Relaxed structures: GaAlAs2

In GaAlAs2, every Ga atom was replaced by B or Sb. Each began in the structure of GaAlAs2, and the atoms and the lattice relaxed within its symmetry.

SbAlAs2 (P3m1), held on the lattice of GaAlAs2, relaxed in PBEsol (VASP):
{"group": "P3m1", "cell": {"a": 4.001, "c": 6.585}, "sites": [["Al", "1b", "1/3", "2/3", 0.8689], ["As", "1b", "1/3", "2/3", 0.3155], ["As", "1c", "2/3", "1/3", 0.0171], ["Sb", "1c", "2/3", "1/3", 0.5465]]}
